Computed properties of W2IrNi (P4/mmm)

This crystal was derived from W2RuNi (P4/mmm) by replacing Ru by Ir.

We optimised the atoms and lattice with plane-wave r2SCAN in our DFT code, keeping the symmetry. For comparison we relaxed it with the hybrid HSE06 (our DFT code).

Computing times, on virtual CPUs of a shared AMD EPYC server
Method | k-points | One run
r2SCAN (our DFT code) | 10×10×10 | 26 s on 1 CPU
revTPSS (VASP) | 10×10×10 | not given
TM (VASP) | 10×10×10 | not given
HSE06 (our DFT code) | 8×8×8 | 30 s on 4 CPUs
PBEsol+DMFT (w2dynamics) | 16×16×16 | not given
One run is the wall time to compute the 4-atom cell from scratch, at fixed geometry with those k-points, plus any analysis of its bands, orbitals and charges, which differs between methods. DMFT's k-points and times are for primitive cells, which can have fewer atoms, and one run covers its bands and all the iterations of its loop.

The properties listed below are for a state with no moment on Ni. The plasma energy is the unscreened one, from the bands' slopes on the Fermi surface, which was sampled on a fine grid of its own, and not on the k-mesh. It is not the plasmon's energy, which is shifted by transitions between bands. Among metals that have been measured, Drude fits to optical data mostly come within 10% of such values for simple and noble metals. They are up to about 40% lower for transition metals and their compounds, and lower still for strongly correlated ones. The mean over directions is a root mean square. Spin-orbit coupling can matter with Ir and W: in tests on metals with 5d elements, it lowered the plasma energy by 5% typically and 17% at most. The resistivity is only the part that phonons cause in a perfect, ordered crystal, by the Boltzmann equation with harmonic phonons and no thermal expansion. In tests, half of 74 compounds measured 1.1 to 2 times r2SCAN's value, or 1.2 to 2.1 times PBEsol's, in part from their defects. A quarter measured more, carbides often several times as much, and a few about a third less than was computed. Spin-orbit coupling is left out, and can matter with Ir or W: in tests with Ta, W, Re, Ir and Pt, leaving it out put the resistivity 4 to 36% low. The mean over directions is the inverse of the mean conductivity, and is near a polycrystal's value. HSE06 tends to make a metal's bands too wide and its moments too large, so a GGA is often nearer to measurement.

The crystal is tetragonal (P4/mmm). Its primitive cell in JSON:
{"lattice_angstrom": [[3.7876, 0.0, 0.0], [0.0, 3.7876, 0.0], [0.0, 0.0, 3.9151]], "species": ["Ni", "Ir", "W", "W"], "fractional": [[0.0, 0.0, 0.0], [0.5, 0.5, 0.0], [0.0, 0.5, 0.5], [0.5, 0.0, 0.5]]}

At 0 K, r2SCAN finds no imaginary vibration in a supercell of 256 atoms.

Property | Method and value
Formation energy (eV/atom) | r2SCAN gives −0.093, HSE06 gives −0.060
Volume per atom (Å³) | r2SCAN gives 14.04, HSE06 gives 13.92
Resistivity from phonons at 300 K (mean over directions), in μΩ cm | r2SCAN gives 12.5
Drude plasma energy (mean over directions), in eV | r2SCAN gives 5.84

It has no band gap in r2SCAN, and the states at the Fermi level are mainly W d, Ni d and Ir d. It has none in HSE06 either. Dynamical mean-field theory (PBEsol+DMFT in w2dynamics; U = 8.5 eV and J = 0.93 eV on Ni d) describes the paramagnet at 600 K. Such results depend on U and J. The paramagnet is a Fermi liquid. It has a mass enhancement of 1.1 and no large unscreened d moment.